Relaxed structures: Hf2SnSe5Te

In Hf2SnSe5Te, a fraction x of the Hf atoms was replaced by Zr. Every composition used one cell of 9 atoms with 2 of these sites, and the atoms and the lattice relaxed.

Hf2SnSe5Te (Cm), relaxed in r2SCAN+rVV10+SOC:
{"group": "Cm", "cell": {"a": 14.49, "b": 3.815, "c": 9.16, "beta": 105.63}, "sites": [["Hf", "2a", 0.341, 0, 0.665], ["Hf", "2a", 0.4851, 0.5, 0.9991], ["Se", "2a", 0.0234, 0.5, 0.8145], ["Se", "2a", 0.1461, 0, 0.5352], ["Se", "2a", 0.3035, 0.5, 0.8509], ["Se", "2a", 0.3656, 0.5, 0.4794], ["Se", "2a", 0.4709, 0, 0.1936], ["Sn", "2a", 0.168, 0.5, 0.3392], ["Te", "2a", 0.1964, 0, 0.1231]]}

HfZrSnSe5Te (Cm), relaxed in r2SCAN+D3(BJ):
{"group": "Cm", "cell": {"a": 14.478, "b": 3.831, "c": 9.166, "beta": 105.43}, "sites": [["Hf", "2a", 0.3413, 0, 0.6645], ["Se", "2a", 0.0227, 0.5, 0.8145], ["Se", "2a", 0.1467, 0, 0.5331], ["Se", "2a", 0.3013, 0.5, 0.8472], ["Se", "2a", 0.3663, 0.5, 0.4794], ["Se", "2a", 0.4717, 0, 0.1982], ["Sn", "2a", 0.1699, 0.5, 0.3387], ["Te", "2a", 0.1968, 0, 0.1232], ["Zr", "2a", 0.4832, 0.5, 0.0012]]}

HfZrSnSe5Te (Cm), relaxed in rVV10:
{"group": "Cm", "cell": {"a": 14.427, "b": 3.825, "c": 9.356, "beta": 103.91}, "sites": [["Hf", "2a", 0.3434, 0, 0.6638], ["Se", "2a", 0.0266, 0.5, 0.8108], ["Se", "2a", 0.1458, 0, 0.5453], ["Se", "2a", 0.2995, 0.5, 0.8488], ["Se", "2a", 0.371, 0.5, 0.48], ["Se", "2a", 0.4672, 0, 0.1929], ["Sn", "2a", 0.1671, 0.5, 0.345], ["Te", "2a", 0.1977, 0, 0.1176], ["Zr", "2a", 0.4817, 0.5, 0.9958]]}

HfZrSnSe5Te (Cm), relaxed in r2SCAN+rVV10+SOC:
{"group": "Cm", "cell": {"a": 14.484, "b": 3.83, "c": 9.176, "beta": 105.42}, "sites": [["Hf", "2a", 0.3413, 0, 0.6645], ["Se", "2a", 0.0227, 0.5, 0.8143], ["Se", "2a", 0.1468, 0, 0.5337], ["Se", "2a", 0.3012, 0.5, 0.8471], ["Se", "2a", 0.3665, 0.5, 0.4797], ["Se", "2a", 0.4716, 0, 0.1979], ["Sn", "2a", 0.1699, 0.5, 0.3391], ["Te", "2a", 0.1969, 0, 0.123], ["Zr", "2a", 0.4831, 0.5, 0.0007]]}

Zr2SnSe5Te (Cm), relaxed in rVV10:
{"group": "Cm", "cell": {"a": 14.418, "b": 3.836, "c": 9.346, "beta": 103.64}, "sites": [["Se", "2a", 0.0282, 0.5, 0.812], ["Se", "2a", 0.1445, 0, 0.5455], ["Se", "2a", 0.3001, 0.5, 0.851], ["Se", "2a", 0.3708, 0.5, 0.477], ["Se", "2a", 0.4669, 0, 0.1926], ["Sn", "2a", 0.1653, 0.5, 0.3451], ["Te", "2a", 0.1979, 0, 0.1185], ["Zr", "2a", 0.3443, 0, 0.6629], ["Zr", "2a", 0.482, 0.5, 0.9954]]}

Zr2SnSe5Te (Cm), relaxed in r2SCAN+rVV10+SOC:
{"group": "Cm", "cell": {"a": 14.478, "b": 3.845, "c": 9.172, "beta": 105.08}, "sites": [["Se", "2a", 0.0246, 0.5, 0.8162], ["Se", "2a", 0.1455, 0, 0.5335], ["Se", "2a", 0.302, 0.5, 0.8492], ["Se", "2a", 0.3661, 0.5, 0.4758], ["Se", "2a", 0.471, 0, 0.1976], ["Sn", "2a", 0.1682, 0.5, 0.3392], ["Te", "2a", 0.1967, 0, 0.1238], ["Zr", "2a", 0.3427, 0, 0.6635], ["Zr", "2a", 0.4833, 0.5, 0.0011]]}
